Orthorhombic YTaO4 from first principles

This crystal was derived from AlTaO4 (Pbcn) by replacing Al by Y.

How was it computed?
VASP relaxed the cell in PBE, with PBE PAW potentials (O, Y_sv, Ta_pv), a 520 eV cutoff, Gaussian smearing of 0.02 eV. That geometry also served for the hybrid PBE0@PBE (GPAW). A copy was also relaxed with the machine-learned potential MACE-MPA-0.

Computing times, on virtual CPUs of a shared server
Method | k-points | One run
PBE (VASP) | 4×2×4 | not given
r2SCAN (GPAW) | 4×2×4 | 33 min on 8 CPUs
PBE0@PBE (GPAW) | 2×1×2 | 93 s on 8 CPUs
MACE-MPA-0 | n/a | under 1 s on 1 CPU
One run is the wall time to compute the 24-atom cell from scratch, at fixed geometry with those k-points, plus any analysis of its bands, orbitals and charges, which differs between methods.

Where are the atoms?
{"space_group": "Pbcn (No. 60)", "abc_angstrom": [4.628, 12.961, 5.218], "angles": [90, 90, 90], "sites": [["O", "8d", 0.2413, 0.0697, 0.1067], ["O", "8d", 0.2394, 0.2981, 0.0542], ["Y", "4c", 0, 0.424, 0.25], ["Ta", "4c", 0, 0.1748, 0.25]]}

Y has 6 O at 2.21 to 2.36 Å; Ta has 6 O at 1.91 to 2.20 Å.

What does the calculation predict?
Property | Method and value
Band gap (eV) | PBE gives 3.34, PBE0@PBE gives 5.90
Formation energy (eV/atom) | PBE gives −3.105, MACE-MPA-0 gives −3.263
Volume per atom (Å³) | PBE gives 13.04, MACE-MPA-0 gives 13.09
Bulk modulus (GPa) | MACE-MPA-0 gives 169
Harmonic-mean electron mass (m_e) | PBE gives 1.060
Harmonic-mean hole mass (m_e) | PBE gives 3.16

In PBE the gap is indirect; the valence edge is mainly O p; the conduction edge is mainly Ta d.

What has been measured?
A sample of this composition has been made, with a cell that fits P2/c (Lepple et al., 2020).

What is known of its stability?
At 0 K, MACE-MPA-0 finds no imaginary vibration at the zone centre.